Monoclinic MnNi8Cu2 from first principles

This crystal was derived from MnAu8Cu2 (C2/m) by replacing Au by Ni.

r2SCAN: meta-GGA DFT, gave the structure
HSE06: hybrid DFT, at the r2SCAN geometry

Computing times, on virtual CPUs of a shared AMD EPYC server
Method | k-points | One run
r2SCAN | 9×9×6 | 3.6 min on 2 CPUs
HSE06 | 9×9×6 | 2.4 min on 16 CPUs
One run is the wall time to compute the 11-atom cell from scratch, at fixed geometry with those k-points, plus any analysis of its bands, orbitals and charges, which differs between methods.

r2SCAN tends to overstate a metal's moments. The formation energy's elemental references include antiferromagnetic fcc Mn. HSE06 tends to make a metal's bands too wide and its moments too large, so a GGA is often nearer to measurement. The density of states is a broadened average over interpolated bands, and can be 20% or more from the value at the Fermi level itself. Bulk MnNi8Cu2 was computed with parallel spins. At its relaxed geometry under PBEsol, the lower of two antiparallel starts ends within 15 meV per magnetic atom, so the true order is left open. That test may not hold for r2SCAN, which finds much larger moments.

The crystal is monoclinic (C2/m). Its primitive cell in JSON:
{"lattice_angstrom": [[6.343, -1.7611, 0.1742], [6.343, 1.7611, 0.1742], [-1.6011, 0.0, 5.3287]], "species": ["Mn", "Cu", "Cu", "Ni", "Ni", "Ni", "Ni", "Ni", "Ni", "Ni", "Ni"], "fractional": [[0.0, 0.0, 0.0], [0.273, 0.273, 0.3641], [0.727, 0.727, 0.6359], [0.0894, 0.0894, 0.4555], [0.9106, 0.9106, 0.5445], [0.1833, 0.1833, 0.9096], [0.8167, 0.8167, 0.0904], [0.364, 0.364, 0.8205], [0.636, 0.636, 0.1795], [0.4554, 0.4554, 0.2773], [0.5446, 0.5446, 0.7227]]}

Property | r2SCAN | HSE06
Formation energy (eV/atom) | −0.034 | n/a
Spin moment per atom (μB) | 0.79 | 0.94
Volume per atom (Å³) | 10.91 | n/a
Density of states within 0.4 eV of E_F (states/eV per atom) | 0.88 | 0.29

It has no band gap in r2SCAN, and the states at the Fermi level are mainly Ni d. It has none in HSE06 either. PBEsol in a DFT program disagrees on the density of states within 0.4 eV of E_F, giving 1.33 states/eV per atom.

At 0 K, the machine-learned potential PET-OMat-S finds no imaginary vibration at the zone centre.